Relaxed structures: WMoSe3Te

In WMoSe3Te, every Mo atom was replaced by Ti or V. Each began in the structure of WMoSe3Te, and the atoms and the lattice relaxed within its symmetry.

WVSe3Te (P3m1), held on the lattice of WMoSe3Te, spin-polarized, relaxed in rev-vdW-DF2 (VASP):
{"group": "P3m1", "cell": {"a": 3.36, "c": 26.712}, "sites": [["Se", "1a", 0, 0, 0.3075], ["Se", "1a", 0, 0, 0.8101], ["Se", "1b", "1/3", "2/3", 0.0695], ["Se", "1b", "1/3", "2/3", 0.1883], ["Se", "1b", "1/3", "2/3", 0.5646], ["Se", "1b", "1/3", "2/3", 0.6895], ["Te", "1a", 0, 0, 0.4346], ["Te", "1a", 0, 0, 0.9435], ["V", "1a", 0, 0, 0.129], ["V", "1b", "1/3", "2/3", 0.3643], ["W", "1a", 0, 0, 0.6271], ["W", "1b", "1/3", "2/3", 0.8719]]}
